Relaxed structures: ZrVSiN

In ZrVSiN, every V atom was replaced by Ti, Ru, Ta or W. Each began in the structure of ZrVSiN, and the atoms and the lattice relaxed within its symmetry.

ZrTaSiN (R3m), unstable to distortion according to a learned potential, relaxed in LDA:
{"group": "R3m", "cell": {"a": 3.232, "c": 18.718}, "sites": [["N", "3a", 0, 0, 0.5049], ["Si", "3a", 0, 0, 0.9947], ["Ta", "3a", 0, 0, 0.2284], ["Zr", "3a", 0, 0, 0.772]]}

ZrTaSiN (R3m), held on the lattice of ZrVSiN, relaxed in LDA:
{"group": "R3m", "cell": {"a": 3.076, "c": 18.891}, "sites": [["N", "3a", 0, 0, 0.504], ["Si", "3a", 0, 0, 0.9959], ["Ta", "3a", 0, 0, 0.2292], ["Zr", "3a", 0, 0, 0.7709]]}
